Relaxed structures: Y2NiPdAs2

In Y2NiPdAs2, a fraction x of the Ni atoms was replaced by Pt. Every composition used one cell of 12 atoms with 2 of these sites, and the atoms and the lattice relaxed.

Y4NiPd2PtAs4 (Pm), relaxed in PBEsol (VASP):
{"group": "Pm", "cell": {"a": 7.302, "b": 4.21, "c": 7.423, "beta": 90.06}, "sites": [["As", "1a", 0.5828, 0, 0.2666], ["As", "1a", 0.8991, 0, 0.7614], ["As", "1b", 0.0869, 0.5, 0.2822], ["As", "1b", 0.4292, 0.5, 0.7694], ["Ni", "1a", 0.5775, 0, 0.7349], ["Pd", "1b", 0.0859, 0.5, 0.7249], ["Pd", "1b", 0.4164, 0.5, 0.2181], ["Pt", "1a", 0.9193, 0, 0.2381], ["Y", "1a", 0.242, 0, 0.9944], ["Y", "1a", 0.2617, 0, 0.5038], ["Y", "1b", 0.7413, 0.5, 0.5026], ["Y", "1b", 0.7579, 0.5, 0.0034]]}

Y2PdPtAs2 (Pmc21), relaxed in PBEsol (VASP):
{"group": "Pmc2_1", "cell": {"a": 4.274, "b": 7.384, "c": 7.408}, "sites": [["As", "2a", 0, 0.1654, 0.7771], ["As", "2b", 0.5, 0.3319, 0.2689], ["Pd", "2a", 0, 0.1666, 0.2219], ["Pt", "2b", 0.5, 0.3327, 0.7315], ["Y", "2a", 0, 0.496, 0.5], ["Y", "2b", 0.5, 0.0035, 0.5005]]}
